Relaxed structures: InGa2Sb3

The amount of Si in InGa2Sb3 was varied, by putting it in place of one Sb atom (next to 1 Ga and 3 In) in cells of 24 and 12 atoms. In each cell the atoms and the lattice relaxed.

Si substituting for Sb (next to 1 Ga and 3 In) in InGa2Sb3 (P3m1), 8.33% Si, relaxed in PBEsol (VASP):
{"group": "P3m1", "cell": {"a": 8.749, "c": 10.782}, "sites": [["Ga", "1a", 0, 0, 0.6785], ["Ga", "1c", "2/3", "1/3", 0.335], ["Ga", "3d", 0.0012, 0.5006, 0.6615], ["Ga", "3d", 0.1659, 0.3317, 0.3406], ["In", "1b", "1/3", "2/3", 0.0003], ["In", "3d", 0.3078, 0.1539, 0.9971], ["Sb", "1b", "1/3", "2/3", 0.2617], ["Sb", "1c", "2/3", "1/3", 0.581], ["Sb", "3d", 0.1645, 0.3291, 0.5856], ["Sb", "3d", 0.3319, 0.166, 0.2575], ["Sb", "3d", 0.5033, 0.0065, 0.9054], ["Si", "1a", 0, 0, 0.9007]]}

Si substituting for Sb (next to 1 Ga and 3 In) in InGa2Sb3 (P3m1), 16.7% Si, relaxed in PBEsol (VASP):
12
Lattice="2.1786 -3.7734 0 -4.3572 0 0 0 0 -21.299" pbc="T T T"
Sb -2.179 -1.258 -20.26
Ga -2.179 -1.258 -17.609
Sb 0 -2.516 -16.757
Ga 0 -2.516 -14.085
Sb 0 0 -13.239
In 0 0 -10.363
Si -2.179 -1.258 -9.714
Ga -2.179 -1.258 -7.305
Sb 0 -2.516 -6.402
Ga 0 -2.516 -3.758
Sb 0 0 -2.892
In 0 0 -0.084
